Relaxed structures: MgSnO2

Films of MgSnO2 with (010) faces were cut to different thicknesses. Each has the bulk's composition, and bare surfaces. Indices refer to the conventional cell of the ordered crystal (P21/m). The in-plane lattice was held at the bulk's, and all atoms relaxed.

MgSnO2 (P21/m), relaxed in PBEsol (VASP):
{"group": "P2_1/m", "cell": {"a": 4.979, "b": 3.516, "c": 7.459, "beta": 103.15}, "sites": [["Mg", "2e", 0.4482, 0.25, 0.347], ["O", "2e", 0.1373, 0.25, 0.1203], ["O", "2e", 0.2937, 0.75, 0.406], ["Sn", "2e", 0.0715, 0.25, 0.81]]}

The (010) surface of MgSnO2 (P21/m), 3.5 Å film, relaxed in PBEsol (VASP):
8
Lattice="7.4597 -0.0964 0 -1.0705 4.862 0 0 0 14.7579" pbc="T T F"
O 2.748 1.312 6.548
O 5.796 3.877 6.466
Mg 4.405 2.419 6.729
Sn 0.463 4.504 6.953
Sn 5.926 0.261 7.805
Mg 1.984 2.347 8.029
O 3.641 3.453 8.21
O 0.593 0.889 8.292

The (010) surface of MgSnO2 (P21/m), 5.3 Å film, relaxed in PBEsol (VASP):
12
Lattice="7.4597 -0.0964 0 -1.0705 4.862 0 0 0 16.5159" pbc="T T F"
O 2.705 1.442 6.439
Sn 0.41 4.553 6.435
O 5.642 4.058 6.52
Mg 4.289 2.612 6.607
Sn 6.024 0.223 8.258
O 0.832 0.595 8.258
Mg 2.148 2.063 8.258
O 3.577 3.415 8.258
Mg 4.289 2.612 9.909
O 5.642 4.058 9.995
O 2.705 1.442 10.077
Sn 0.41 4.553 10.081

The (010) surface of MgSnO2 (P21/m), 7.0 Å film, relaxed in PBEsol (VASP):
16
Lattice="7.4597 -0.0964 0 -1.0705 4.862 0 0 0 18.2738" pbc="T T F"
O 3.02 0.9 6.523
O 6.13 3.466 6.487
Mg 4.72 1.994 6.683
Sn 0.803 4.024 6.81
Sn 5.181 4.764 7.83
Mg 2.321 1.852 8.119
O 3.955 3.03 8.167
O 0.949 0.362 8.297
O 5.44 4.404 9.977
O 2.434 1.735 10.106
Mg 4.068 2.914 10.154
Sn 1.208 0.002 10.444
Sn 5.586 0.742 11.464
Mg 1.669 2.771 11.591
O 0.259 1.3 11.787
O 3.369 3.866 11.751
